Monoclinic Sr4RhTaO8 from first principles

The starting structure is that of Sr2IrO4 (I4/mmm), with Ir replaced by equal parts of Rh and Ta in one ordered arrangement.

Method
The geometry is from PBEsol (420 eV cutoff) under symmetry constraints. Single-point runs followed with the hybrid r2SCANh. Values from the machine-learned potential SevenNet-0 follow a separate relaxation.

Computing times, on virtual CPUs of a shared Intel Xeon (Granite Rapids) server
Method | k-points | One run
PBEsol | 7×7×4 | 81 s on 1 CPU
r2SCAN | 7×7×4 | 88 s on 1 CPU
r2SCANh | 4×4×2 | 5.5 min on 2 CPUs
SevenNet-0 | n/a | under 1 s on 1 CPU
One run is the wall time to compute the 14-atom cell from scratch, at fixed geometry with those k-points, plus any analysis of its bands, orbitals and charges, which differs between methods.

A machine-learned potential finds that this structure, once disturbed, distorts and gains at least 6 meV per atom.

Structure
data_Sr4RhTaO8
_symmetry_space_group_name_H-M 'C2/m'
_symmetry_Int_Tables_number 12
_cell_length_a 13.104
_cell_length_b 3.985
_cell_length_c 7.834
_cell_angle_alpha 90
_cell_angle_beta 107.42
_cell_angle_gamma 90
loop_
_atom_site_label
_atom_site_fract_x
_atom_site_fract_y
_atom_site_fract_z
O1 0 0.5 0.5
O2 0.0035 0 0.7544
O3 0.1591 0 0.0856
O4 0.1657 0 0.5806
O5 0 0.5 0
Sr1 0.3539 0 0.1989
Sr2 0.6434 0 0.3409
Rh1 0 0 0.5
Ta1 0 0 0

Properties
Property | Method and value
Band gap (eV) | PBEsol gives 0.12, r2SCANh gives 1.71
Formation energy (eV/atom) | PBEsol gives −2.641, SevenNet-0 gives −2.586
Volume per atom (Å³) | PBEsol gives 13.94, SevenNet-0 gives 14.67
Bulk modulus (GPa) | PBEsol gives 139, SevenNet-0 gives 115
Shear modulus (GPa) | PBEsol gives 76, SevenNet-0 gives 56
Highest TO phonon at Γ (cm⁻¹) | PBEsol gives 851, SevenNet-0 gives 746

Stability
At 0 K, PBEsol finds it unstable, with imaginary vibration at the zone centre (down to 121i cm⁻¹).